Relaxed structures: MgSc4Ag

Films of MgSc4Ag were cut with (110) or (101) faces. Each has the bulk's composition, and bare surfaces. The in-plane lattice was held at the bulk's, and all atoms relaxed.

MgSc4Ag (P4/mmm), relaxed in PBEsol:
{"group": "P4/mmm", "cell": {"a": 3.241, "c": 12.66}, "sites": [["Ag", "1d", 0.5, 0.5, 0.5], ["Mg", "1a", 0, 0, 0], ["Sc", "2g", 0, 0, 0.3546], ["Sc", "2h", 0.5, 0.5, 0.1756]]}

The (110) surface of MgSc4Ag (P4/mmm), 9.2 Å film, relaxed in r2SCAN:
24
Lattice="12.8514 0 0 0 4.635 0 0 0 19.8755" pbc="T T F"
Sc 2.246 0 6.614
Ag 6.426 0 6.613
Sc 10.606 0 6.614
Mg 0 2.317 6.562
Sc 4.617 2.317 6.603
Sc 8.235 2.317 6.603
Sc 4.525 0 8.747
Sc 8.327 0 8.747
Sc 2.285 2.317 8.723
Sc 10.566 2.317 8.723
Mg 0 0 8.809
Ag 6.426 2.317 8.813
Ag 6.426 0 11.062
Mg 0 2.317 11.066
Sc 4.525 2.317 11.128
Sc 8.327 2.317 11.128
Sc 2.285 0 11.152
Sc 10.566 0 11.152
Mg 0 0 13.314
Sc 4.617 0 13.272
Sc 8.235 0 13.272
Sc 2.246 2.317 13.261
Ag 6.426 2.317 13.262
Sc 10.606 2.317 13.261

The (110) surface of MgSc4Ag (P4/mmm), 9.2 Å film, relaxed in PBEsol:
24
Lattice="12.6596 0 0 0 4.5838 0 0 0 19.8755" pbc="T T F"
Sc 2.216 0 6.627
Sc 10.444 0 6.627
Mg 0 2.292 6.551
Sc 4.548 2.292 6.637
Sc 8.112 2.292 6.637
Ag 6.33 0 6.683
Sc 2.252 2.292 8.733
Sc 10.408 2.292 8.733
Mg 0 0 8.815
Sc 4.415 0 8.784
Sc 8.244 0 8.784
Ag 6.33 2.292 8.833
Ag 6.33 0 11.043
Sc 2.252 0 11.142
Sc 10.408 0 11.142
Mg 0 2.292 11.061
Sc 4.415 2.292 11.091
Sc 8.244 2.292 11.091
Sc 4.548 0 13.238
Sc 8.112 0 13.238
Sc 2.216 2.292 13.248
Ag 6.33 2.292 13.192
Sc 10.444 2.292 13.248
Mg 0 0 13.325

The (101) surface of MgSc4Ag (P4/mmm), 12.6 Å film, relaxed in r2SCAN:
24
Lattice="13.2628 0 0 0 3.2774 0 0 0 24.6464" pbc="T T F"
Sc 8.136 0 6.639
Sc 2.171 1.639 6.74
Mg 12.456 0 7.285
Ag 5.733 1.639 7.435
Sc 9.923 1.639 8.661
Sc 3.712 0 8.863
Sc 0.873 1.639 9.515
Sc 7.176 0 9.553
Mg 11.649 0 10.761
Ag 5.095 1.639 10.886
Sc 2.69 0 11.812
Sc 9.03 1.639 11.79
Sc 6.494 0 12.835
Sc 0.154 1.639 12.856
Ag 4.089 1.639 13.76
Mg 10.798 0 13.885
Sc 2.008 0 15.094
Sc 8.311 1.639 15.131
Sc 5.472 0 15.783
Sc 12.523 1.639 15.985
Ag 3.451 1.639 17.211
Mg 9.991 0 17.361
Sc 7.013 1.639 17.906
Sc 1.048 0 18.007

The (101) surface of MgSc4Ag (P4/mmm), 12.6 Å film, relaxed in PBEsol:
24
Lattice="13.0679 0 0 0 3.2412 0 0 0 24.6464" pbc="T T F"
Sc 8.004 0 6.711
Sc 2.232 1.621 6.797
Mg 12.296 0 7.342
Ag 5.64 1.621 7.493
Sc 9.741 1.621 8.705
Sc 3.668 0 8.929
Sc 7.075 0 9.608
Sc 0.908 1.621 9.551
Mg 11.498 0 10.759
Ag 5.003 1.621 10.938
Sc 2.586 0 11.8
Sc 8.908 1.621 11.784
Sc 6.463 0 12.846
Sc 0.141 1.621 12.862
Ag 4.046 1.621 13.708
Mg 10.618 0 13.887
Sc 1.974 0 15.038
Sc 8.141 1.621 15.095
Sc 5.381 0 15.718
Sc 12.376 1.621 15.942
Ag 3.409 1.621 17.153
Mg 9.821 0 17.305
Sc 6.817 1.621 17.85
Sc 1.045 0 17.935
